Orthorhombic CdInGaS4 from first principles

This crystal was built from CdIn2Te4 (I-4) by replacing Te by S, then rearranging the Cd and In atoms into a pattern of space group Ama2, then replacing 50% of the In by Ga in an ordered pattern.

Structure relaxed by r2SCAN in the program VASP. Also run on that structure: the hybrid PBE0 (VASP). Relaxed separately: PBEsol (GPAW).

Computing times, on virtual CPUs of a shared Intel Xeon server
Method | k-points | One run
r2SCAN (VASP) | 3×4×4 | not given
r2SCAN (GPAW) | 3×4×4 | 3.7 min on 4 CPUs
PBEsol (GPAW) | 3×4×4 | 3.3 min on 2 CPUs
r2SCAN+D3(BJ) (GPAW) | 3×4×4 | 3.3 min on 4 CPUs
PBE0 (VASP) | 2×2×2 | not given
One run is the wall time to compute the 14-atom cell from scratch, at fixed geometry with those k-points, plus any analysis of its bands, orbitals and charges, which differs between methods.

The formation energy's elemental references include the S8 molecule.

data_CdInGaS4
_symmetry_space_group_name_H-M 'Ama2'
_symmetry_Int_Tables_number 40
_cell_length_a 8.182
_cell_length_b 8.173
_cell_length_c 10.39
_cell_angle_alpha 90
_cell_angle_beta 90
_cell_angle_gamma 90
loop_
_atom_site_label
_atom_site_fract_x
_atom_site_fract_y
_atom_site_fract_z
Cd1 0 0 0.0132
In1 0 0 0.4864
Ga1 0.25 0.2436 0.2494
S1 0.25 0.4866 0.13
S2 0.25 0.0012 0.1513
S3 0.0088 0.255 0.3599

At 0 K, the machine-learned potential PET-MAD-S 1.6 finds no imaginary vibration in a supercell of 56 atoms. Its r2SCAN energy of mixing from CdIn2S4 and CdGa2S4 in the Ama2 structure is −23 meV/atom.

Band gap (eV): r2SCAN gives 1.68, PBE0 gives 2.99, PBEsol gives 1.18
Formation energy (eV/atom): r2SCAN gives −0.795, PBEsol gives −0.639
Volume per atom (Å³): r2SCAN gives 24.81, PBEsol gives 24.04
Harmonic-mean electron mass (m_e): r2SCAN gives 0.230, PBEsol gives 0.196
Harmonic-mean hole mass (m_e): r2SCAN gives 0.69, PBEsol gives 0.47

In r2SCAN the gap is direct in this ordered cell; the valence edge is mainly S p; the conduction edge is mainly In s, S s and S p.